Relaxed structures: LaScGe2O7

One point defect at a time was put into LaScGe2O7: O vacancy (site 2 of 4); O interstitial. The perfect cell has 33 atoms. Its lattice was held, and the atoms relaxed.

LaScGe2O7 (C2), relaxed in PBEsol:
{"group": "C2", "cell": {"a": 7.051, "b": 8.89, "c": 4.853, "beta": 100.06}, "sites": [["Ge", "4c", 0.2245, 0.2825, 0.4225], ["La", "2a", 0, 0.0031, 0], ["O", "2b", 0, 0.2096, 0.5], ["O", "4c", 0.1118, 0.7889, 0.2641], ["O", "4c", 0.1987, 0.4489, 0.2256], ["O", "4c", 0.2242, 0.6313, 0.7867], ["Sc", "2a", 0, 0.5991, 0]]}

LaScGe2O7 (C2), relaxed in r2SCAN:
{"group": "C2", "cell": {"a": 7.082, "b": 8.911, "c": 4.857, "beta": 100.08}, "sites": [["Ge", "4c", 0.2228, 0.282, 0.4229], ["La", "2a", 0, 0.0032, 0], ["O", "2b", 0, 0.2106, 0.5], ["O", "4c", 0.115, 0.7885, 0.2654], ["O", "4c", 0.1969, 0.4475, 0.228], ["O", "4c", 0.2242, 0.6329, 0.7859], ["Sc", "2a", 0, 0.5995, 0]]}

LaScGe2O7 (C2), relaxed in r2SCAN+rVV10:
{"group": "C2", "cell": {"a": 7.075, "b": 8.841, "c": 4.842, "beta": 99.78}, "sites": [["Ge", "4c", 0.224, 0.2821, 0.4255], ["La", "2a", 0, 0.006, 0], ["O", "2b", 0, 0.2097, 0.5], ["O", "4c", 0.1152, 0.7893, 0.2626], ["O", "4c", 0.1977, 0.4478, 0.2279], ["O", "4c", 0.2218, 0.631, 0.7808], ["Sc", "2a", 0, 0.5989, 0]]}

A neutral O vacancy (site 2 of 4) in LaScGe2O7 (C2), 33-atom cell, relaxed in HSE06 (doubtful: the result may have an error that comes from the set-up or the analysis):
32
Lattice="6.1712 0 4.7858 4.4106 -4.4789 -4.7839 4.4106 4.4789 -4.7839" pbc="T T T"
O 7.436 -1.913 -6.047
O 10.215 -0.468 -5.827
O 6.264 1.158 -5.775
Sc 11.462 0.901 -4.803
La 7.925 -0.057 -4.717
O 6.284 -3.229 -3.808
O 9.629 1.185 -3.77
O 12.647 -0.462 -3.672
O 5.663 -0.444 -3.654
O 5.024 2.63 -3.514
Ge 5.611 -1.96 -2.796
Ge 9.128 2.521 -2.758
Ge 12.638 -1.936 -2.724
O 3.962 -2.612 -2.576
O 11.045 -2.563 -2.252
O 7.497 1.927 -2.292
Ge 9.277 -1.869 -2.157
Ge 2.335 -2.039 -2.069
Ge 5.836 2.546 -1.991
O 6.409 -1.897 -1.267
O 10.047 2.603 -1.284
O 2.381 -0.545 -1.165
O 8.795 -3.237 -1.018
O 9.417 -0.479 -0.951
O 5.32 1.241 -0.928
Sc 3.512 0.721 -0.13
La 10.54 -4.389 -0.041
La 7.128 0.008 -0.01
Sc 10.573 0.915 0.005
O 8.815 1.238 1.041
O 4.68 -0.499 1.071
O 7.556 -1.929 1.284

A neutral O vacancy (site 2 of 4) in LaScGe2O7 (C2), 33-atom cell, relaxed in PBEsol (doubtful: the result may have an error that comes from the set-up or the analysis):
32
Lattice="6.1851 0 4.8022 4.391 -4.4448 -4.7621 4.391 4.4448 -4.7621" pbc="T T T"
O 7.431 -1.886 -5.994
O 10.173 -0.451 -5.773
O 6.224 1.118 -5.763
Sc 11.443 0.88 -4.758
La 7.9 -0.03 -4.676
O 6.281 -3.215 -3.768
O 9.628 1.149 -3.714
O 5.647 -0.417 -3.632
O 12.639 -0.445 -3.63
O 5.003 2.628 -3.518
Ge 5.6 -1.935 -2.757
Ge 12.634 -1.916 -2.659
Ge 9.129 2.506 -2.709
O 3.947 -2.624 -2.566
O 7.485 1.881 -2.262
O 11.035 -2.574 -2.194
Ge 2.308 -2.023 -2.07
Ge 9.252 -1.853 -2.149
Ge 5.811 2.532 -1.984
O 6.411 -1.868 -1.225
O 10.054 2.592 -1.228
O 2.359 -0.531 -1.145
O 8.772 -3.236 -1.007
O 9.393 -0.467 -0.917
O 5.303 1.209 -0.925
Sc 3.509 0.709 -0.112
La 10.541 -4.326 -0.009
La 7.124 0.036 0.016
Sc 10.563 0.897 0.04
O 4.698 -0.478 1.082
O 8.831 1.205 1.091
O 7.538 -1.903 1.291

A neutral O vacancy (site 2 of 4) in LaScGe2O7 (C2), 33-atom cell, relaxed in r2SCAN (doubtful: the result may have an error that comes from the set-up or the analysis):
32
Lattice="6.2132 0 4.806 4.4101 -4.4557 -4.7647 4.4101 4.4557 -4.7647" pbc="T T T"
O 7.435 -1.894 -6.004
O 10.237 -0.459 -5.795
O 6.25 1.138 -5.768
Sc 11.493 0.888 -4.76
La 7.939 -0.029 -4.683
O 6.305 -3.215 -3.76
O 9.672 1.168 -3.713
O 12.68 -0.458 -3.622
O 5.659 -0.434 -3.624
O 5.04 2.625 -3.51
Ge 5.619 -1.946 -2.754
Ge 12.68 -1.925 -2.661
Ge 9.157 2.509 -2.71
O 3.969 -2.619 -2.548
O 7.518 1.894 -2.271
O 11.084 -2.573 -2.206
Ge 2.333 -2.028 -2.069
Ge 9.308 -1.86 -2.147
Ge 5.852 2.535 -1.988
O 6.42 -1.877 -1.227
O 2.383 -0.539 -1.155
O 10.074 2.593 -1.236
O 8.813 -3.231 -1.014
O 9.455 -0.485 -0.924
O 5.325 1.23 -0.929
Sc 3.525 0.717 -0.111
La 10.586 -4.34 -0.01
La 7.153 0.036 0.021
Sc 10.614 0.899 0.043
O 4.705 -0.491 1.092
O 8.87 1.22 1.095
O 7.6 -1.913 1.302

A neutral O vacancy (site 2 of 4) in LaScGe2O7 (C2), 33-atom cell, relaxed in r2SCAN+rVV10 (doubtful: the result may have an error that comes from the set-up or the analysis):
32
Lattice="6.2202 0 4.8134 4.3918 -4.4204 -4.7421 4.3918 4.4204 -4.7421" pbc="T T T"
O 7.404 -1.874 -5.957
O 10.205 -0.449 -5.759
O 6.214 1.112 -5.756
Sc 11.469 0.876 -4.72
La 7.918 -0.006 -4.648
O 6.293 -3.199 -3.714
O 9.667 1.143 -3.657
O 12.663 -0.452 -3.58
O 5.643 -0.425 -3.595
O 5.027 2.61 -3.503
Ge 5.606 -1.929 -2.716
Ge 9.149 2.49 -2.668
Ge 12.665 -1.91 -2.61
O 3.956 -2.606 -2.521
O 7.504 1.872 -2.254
O 11.063 -2.564 -2.181
Ge 2.317 -2.01 -2.064
Ge 9.286 -1.848 -2.137
Ge 5.837 2.517 -1.983
O 6.404 -1.854 -1.19
O 10.058 2.577 -1.193
O 2.367 -0.531 -1.138
O 8.791 -3.22 -1.013
O 9.437 -0.488 -0.904
O 5.309 1.211 -0.931
Sc 3.522 0.712 -0.094
La 10.578 -4.284 0.017
La 7.142 0.058 0.045
Sc 10.603 0.882 0.071
O 4.714 -0.481 1.104
O 8.877 1.194 1.139
O 7.598 -1.89 1.312

A neutral O interstitial in LaScGe2O7 (C2), 33-atom cell, relaxed in HSE06:
34
Lattice="6.1712 0 4.7858 4.4106 -4.4789 -4.7839 4.4106 4.4789 -4.7839" pbc="T T T"
O 10.105 -0.641 -6.105
O 7.395 -1.954 -6.016
O 6.18 1.195 -5.764
O 11.117 -0.959 -5.088
La 7.907 -0.014 -4.754
Sc 11.612 0.964 -4.658
O 9.711 1.217 -3.846
O 6.139 -3.283 -3.721
O 5.589 -0.496 -3.694
O 4.919 2.491 -3.605
O 8.536 -1.933 -3.514
O 12.913 -0.343 -3.48
Ge 9.114 2.495 -2.812
Ge 5.641 -1.941 -2.71
Ge 12.722 -1.913 -2.749
O 7.464 1.797 -2.585
O 11.067 -2.499 -2.369
O 4.031 -2.533 -2.204
Ge 5.806 2.265 -2.168
Ge 9.407 -1.935 -2.016
Ge 2.377 -1.952 -1.93
O 6.59 -1.879 -1.257
O 9.947 2.541 -1.301
O 9.342 -0.446 -1.119
O 5.272 1.025 -1.096
O 8.915 -3.248 -0.977
O 2.32 -0.475 -1.016
Sc 10.536 0.866 -0.057
La 0.034 -0.016 -0.022
Sc 3.508 0.897 0.039
La 7.037 0.034 0.081
O 8.789 1.224 1.016
O 4.716 -0.466 1.123
O 7.706 -1.86 1.347

A neutral O interstitial in LaScGe2O7 (C2), 33-atom cell, relaxed in PBEsol:
34
Lattice="6.1851 0 4.8022 4.391 -4.4448 -4.7621 4.391 4.4448 -4.7621" pbc="T T T"
O 7.391 -1.919 -5.97
O 10.123 -0.619 -6.001
O 6.13 1.168 -5.75
O 11.13 -1.03 -4.977
La 7.873 0.019 -4.719
Sc 11.571 0.917 -4.638
O 9.702 1.178 -3.793
O 6.138 -3.28 -3.677
O 5.566 -0.477 -3.682
O 4.895 2.515 -3.592
O 8.517 -1.902 -3.509
O 12.9 -0.307 -3.432
Ge 9.115 2.48 -2.768
Ge 5.633 -1.919 -2.674
Ge 12.711 -1.882 -2.687
O 7.454 1.756 -2.565
O 11.056 -2.509 -2.285
O 4.019 -2.557 -2.174
Ge 5.79 2.261 -2.151
Ge 9.374 -1.913 -1.993
Ge 2.352 -1.937 -1.946
O 6.591 -1.848 -1.22
O 9.945 2.539 -1.245
O 9.311 -0.425 -1.073
O 5.25 0.99 -1.102
O 8.872 -3.264 -0.99
O 2.306 -0.453 -1.019
La 0.036 0.026 -0.04
Sc 3.507 0.883 0.044
Sc 10.523 0.857 -0.012
La 7.031 0.064 0.102
O 4.731 -0.446 1.123
O 8.801 1.199 1.069
O 7.699 -1.849 1.334

A neutral O interstitial in LaScGe2O7 (C2), 33-atom cell, relaxed in r2SCAN:
34
Lattice="6.2132 0 4.806 4.4101 -4.4557 -4.7647 4.4101 4.4557 -4.7647" pbc="T T T"
O 7.399 -1.933 -5.973
O 10.169 -0.617 -6.035
O 6.162 1.185 -5.756
O 11.166 -1.028 -4.992
La 7.913 0.015 -4.726
Sc 11.622 0.927 -4.635
O 9.746 1.191 -3.784
O 6.169 -3.279 -3.672
O 5.582 -0.493 -3.675
O 4.938 2.51 -3.587
O 8.573 -1.914 -3.501
O 12.947 -0.326 -3.421
Ge 9.145 2.481 -2.764
Ge 5.648 -1.93 -2.675
Ge 12.76 -1.894 -2.682
O 7.488 1.774 -2.554
O 11.104 -2.504 -2.297
O 4.032 -2.552 -2.195
Ge 5.828 2.27 -2.152
Ge 9.43 -1.922 -1.995
Ge 2.372 -1.945 -1.949
O 6.594 -1.858 -1.223
O 9.971 2.54 -1.249
O 9.369 -0.438 -1.084
O 5.274 1.016 -1.103
O 8.914 -3.254 -0.987
O 2.33 -0.467 -1.028
La 0.035 0.025 -0.033
Sc 3.524 0.884 0.047
Sc 10.574 0.861 -0.011
La 7.063 0.068 0.102
O 4.739 -0.463 1.135
O 8.842 1.213 1.075
O 7.746 -1.855 1.345

A neutral O interstitial in LaScGe2O7 (C2), 33-atom cell, relaxed in r2SCAN+rVV10:
34
Lattice="6.2202 0 4.8134 4.3918 -4.4204 -4.7421 4.3918 4.4204 -4.7421" pbc="T T T"
O 10.164 -0.611 -5.969
O 7.374 -1.908 -5.929
O 6.123 1.167 -5.745
O 11.151 -1.071 -4.934
La 4.429 -4.365 -4.781
La 7.888 0.038 -4.697
Sc 11.592 0.898 -4.601
O 5.563 -0.49 -3.656
O 9.737 1.161 -3.727
O 6.165 -3.27 -3.623
O 4.925 2.51 -3.571
O 8.561 -1.89 -3.485
O 12.928 -0.308 -3.374
Ge 9.134 2.46 -2.722
Ge 5.638 -1.914 -2.642
Ge 12.742 -1.87 -2.628
O 7.473 1.753 -2.536
O 4.021 -2.543 -2.173
O 11.086 -2.483 -2.243
Ge 5.814 2.256 -2.141
Ge 2.356 -1.93 -1.957
Ge 9.403 -1.903 -1.975
O 6.581 -1.837 -1.192
O 9.95 2.53 -1.205
O 9.342 -0.427 -1.054
O 5.253 0.992 -1.111
O 8.882 -3.25 -0.991
O 2.319 -0.458 -1.029
Sc 10.559 0.852 0.023
La 7.052 0.096 0.12
Sc 3.522 0.871 0.055
O 4.744 -0.458 1.141
O 8.843 1.197 1.119
O 7.746 -1.837 1.343
